Relaxed structures: GeSi3C6

Biaxial strain was applied to GeSi3C6 in the (010) plane. Positive strain is tensile. Indices refer to the conventional cell of the ordered crystal (Cm). The atoms and the rest of the lattice relaxed, so that the only stress is the imposed one.

GeSi3C6 (Cm), relaxed in r2SCAN (VASP):
{"group": "Cm", "cell": {"a": 16.366, "b": 2.796, "c": 4.415, "beta": 103.98}, "sites": [["C", "2a", 0.0763, 0, 0.7897], ["C", "2a", 0.0841, 0.5, 0.5991], ["C", "2a", 0.3129, 0, 0.0532], ["C", "2a", 0.3265, 0.5, 0.8712], ["C", "2a", 0.4017, 0.5, 0.7164], ["C", "2a", 0.4999, 0.5, 0.9425], ["Ge", "2a", 0.2053, 0.5, 0.5423], ["Si", "2a", 0.0051, 0.5, 0.2157], ["Si", "2a", 0.1946, 0, 0.0809], ["Si", "2a", 0.3936, 0, 0.4391]]}

GeSi3C6 (Cm), relaxed in PBE (GPAW):
{"group": "Cm", "cell": {"a": 16.609, "b": 2.686, "c": 4.547, "beta": 102.28}, "sites": [["C", "2a", 0.0713, 0, 0.767], ["C", "2a", 0.0811, 0.5, 0.5912], ["C", "2a", 0.3152, 0, 0.0592], ["C", "2a", 0.333, 0.5, 0.9003], ["C", "2a", 0.4058, 0.5, 0.7416], ["C", "2a", 0.4968, 0.5, 0.923], ["Ge", "2a", 0.2062, 0.5, 0.5542], ["Si", "2a", 0.0048, 0.5, 0.2215], ["Si", "2a", 0.1932, 0, 0.0554], ["Si", "2a", 0.3925, 0, 0.4363]]}

GeSi3C6 (Cm), -2.4% biaxial strain in the (010) plane, relaxed in r2SCAN (VASP):
{"group": "Cm", "cell": {"a": 15.972, "b": 2.837, "c": 4.308, "beta": 103.99}, "sites": [["C", "2a", 0.0778, 0, 0.7937], ["C", "2a", 0.0862, 0.5, 0.6012], ["C", "2a", 0.311, 0, 0.0514], ["C", "2a", 0.3248, 0.5, 0.867], ["C", "2a", 0.4016, 0.5, 0.7136], ["C", "2a", 0.4999, 0.5, 0.9448], ["Ge", "2a", 0.206, 0.5, 0.5357], ["Si", "2a", 0.0055, 0.5, 0.2156], ["Si", "2a", 0.1939, 0, 0.0879], ["Si", "2a", 0.3932, 0, 0.4389]]}

GeSi3C6 (Cm), -2.4% biaxial strain in the (010) plane, relaxed in PBE (GPAW):
{"group": "Cm", "cell": {"a": 16.208, "b": 2.768, "c": 4.439, "beta": 102.28}, "sites": [["C", "2a", 0.0742, 0, 0.7779], ["C", "2a", 0.0835, 0.5, 0.595], ["C", "2a", 0.3132, 0, 0.0569], ["C", "2a", 0.329, 0.5, 0.8854], ["C", "2a", 0.4037, 0.5, 0.7275], ["C", "2a", 0.4982, 0.5, 0.9331], ["Ge", "2a", 0.2074, 0.5, 0.5474], ["Si", "2a", 0.0058, 0.5, 0.2164], ["Si", "2a", 0.1925, 0, 0.0707], ["Si", "2a", 0.3925, 0, 0.4397]]}

GeSi3C6 (Cm), -1.2% biaxial strain in the (010) plane, relaxed in r2SCAN (VASP):
{"group": "Cm", "cell": {"a": 16.168, "b": 2.819, "c": 4.361, "beta": 103.99}, "sites": [["C", "2a", 0, 0, 0.944], ["C", "2a", 0.0772, 0, 0.7921], ["C", "2a", 0.0852, 0.5, 0.6003], ["C", "2a", 0.3118, 0, 0.0522], ["C", "2a", 0.3255, 0.5, 0.8687], ["C", "2a", 0.4016, 0.5, 0.7146], ["Ge", "2a", 0.2057, 0.5, 0.5384], ["Si", "2a", 0.0053, 0.5, 0.2156], ["Si", "2a", 0.1943, 0, 0.085], ["Si", "2a", 0.3934, 0, 0.4391]]}

GeSi3C6 (Cm), -1.2% biaxial strain in the (010) plane, relaxed in PBE (GPAW):
{"group": "Cm", "cell": {"a": 16.407, "b": 2.724, "c": 4.494, "beta": 102.28}, "sites": [["C", "2a", 0.0727, 0, 0.7723], ["C", "2a", 0.0822, 0.5, 0.5928], ["C", "2a", 0.3143, 0, 0.0586], ["C", "2a", 0.3309, 0.5, 0.8927], ["C", "2a", 0.4047, 0.5, 0.7343], ["C", "2a", 0.4975, 0.5, 0.928], ["Ge", "2a", 0.2071, 0.5, 0.5521], ["Si", "2a", 0.0054, 0.5, 0.2187], ["Si", "2a", 0.1927, 0, 0.0624], ["Si", "2a", 0.3925, 0, 0.4382]]}

GeSi3C6 (Cm), +1.2% biaxial strain in the (010) plane, relaxed in r2SCAN (VASP):
{"group": "Cm", "cell": {"a": 16.561, "b": 2.758, "c": 4.467, "beta": 103.99}, "sites": [["C", "2a", 0.0748, 0, 0.7852], ["C", "2a", 0.0825, 0.5, 0.597], ["C", "2a", 0.3144, 0, 0.0552], ["C", "2a", 0.328, 0.5, 0.8761], ["C", "2a", 0.4025, 0.5, 0.7209], ["C", "2a", 0.4992, 0.5, 0.9387], ["Ge", "2a", 0.2051, 0.5, 0.549], ["Si", "2a", 0.0047, 0.5, 0.2166], ["Si", "2a", 0.195, 0, 0.0729], ["Si", "2a", 0.3939, 0, 0.4385]]}

GeSi3C6 (Cm), +1.2% biaxial strain in the (010) plane, relaxed in PBE (GPAW):
{"group": "Cm", "cell": {"a": 16.806, "b": 2.668, "c": 4.603, "beta": 102.28}, "sites": [["C", "2a", 0.0702, 0, 0.7641], ["C", "2a", 0.08, 0.5, 0.5912], ["C", "2a", 0.3163, 0, 0.0588], ["C", "2a", 0.3346, 0.5, 0.9046], ["C", "2a", 0.4064, 0.5, 0.745], ["C", "2a", 0.4964, 0.5, 0.9212], ["Ge", "2a", 0.205, 0.5, 0.5549], ["Si", "2a", 0.0044, 0.5, 0.2225], ["Si", "2a", 0.194, 0, 0.0515], ["Si", "2a", 0.3928, 0, 0.4362]]}

GeSi3C6 (Cm), +2.4% biaxial strain in the (010) plane, relaxed in r2SCAN (VASP):
{"group": "Cm", "cell": {"a": 16.758, "b": 2.724, "c": 4.52, "beta": 103.99}, "sites": [["C", "2a", 0.0734, 0, 0.7805], ["C", "2a", 0.081, 0.5, 0.5954], ["C", "2a", 0.3157, 0, 0.0565], ["C", "2a", 0.3296, 0.5, 0.8812], ["C", "2a", 0.4032, 0.5, 0.7253], ["C", "2a", 0.4984, 0.5, 0.9349], ["Ge", "2a", 0.2047, 0.5, 0.5549], ["Si", "2a", 0.0044, 0.5, 0.2177], ["Si", "2a", 0.1955, 0, 0.0657], ["Si", "2a", 0.3942, 0, 0.4378]]}

GeSi3C6 (Cm), +2.4% biaxial strain in the (010) plane, relaxed in PBE (GPAW):
{"group": "Cm", "cell": {"a": 17.005, "b": 2.66, "c": 4.658, "beta": 102.28}, "sites": [["C", "2a", 0.069, 0, 0.7619], ["C", "2a", 0.0788, 0.5, 0.5917], ["C", "2a", 0.3175, 0, 0.0581], ["C", "2a", 0.336, 0.5, 0.9074], ["C", "2a", 0.4067, 0.5, 0.7463], ["C", "2a", 0.4962, 0.5, 0.9208], ["Ge", "2a", 0.2036, 0.5, 0.5549], ["Si", "2a", 0.004, 0.5, 0.2223], ["Si", "2a", 0.1951, 0, 0.0494], ["Si", "2a", 0.3932, 0, 0.4372]]}

GeSi3C6 (Cm), +2.4% biaxial strain in the (010) plane, other dimensions held, relaxed in r2SCAN (VASP):
{"group": "Cm", "cell": {"a": 16.758, "b": 2.797, "c": 4.52, "beta": 103.99}, "sites": [["C", "2a", 0.0743, 0, 0.7848], ["C", "2a", 0.0817, 0.5, 0.5967], ["C", "2a", 0.3151, 0, 0.0554], ["C", "2a", 0.3285, 0.5, 0.8762], ["C", "2a", 0.4022, 0.5, 0.7189], ["C", "2a", 0.4994, 0.5, 0.9406], ["Ge", "2a", 0.2045, 0.5, 0.5496], ["Si", "2a", 0.0045, 0.5, 0.2154], ["Si", "2a", 0.1956, 0, 0.0726], ["Si", "2a", 0.3942, 0, 0.4398]]}

GeSi3C6 (Cm), +2.4% biaxial strain in the (010) plane, other dimensions held, relaxed in PBE (GPAW):
{"group": "Cm", "cell": {"a": 17.005, "b": 2.686, "c": 4.658, "beta": 102.28}, "sites": [["C", "2a", 0.069, 0, 0.762], ["C", "2a", 0.0787, 0.5, 0.5915], ["C", "2a", 0.3175, 0, 0.0584], ["C", "2a", 0.3361, 0.5, 0.9075], ["C", "2a", 0.4067, 0.5, 0.7458], ["C", "2a", 0.4962, 0.5, 0.9213], ["Ge", "2a", 0.2034, 0.5, 0.5545], ["Si", "2a", 0.004, 0.5, 0.2219], ["Si", "2a", 0.1952, 0, 0.0497], ["Si", "2a", 0.3932, 0, 0.4375]]}
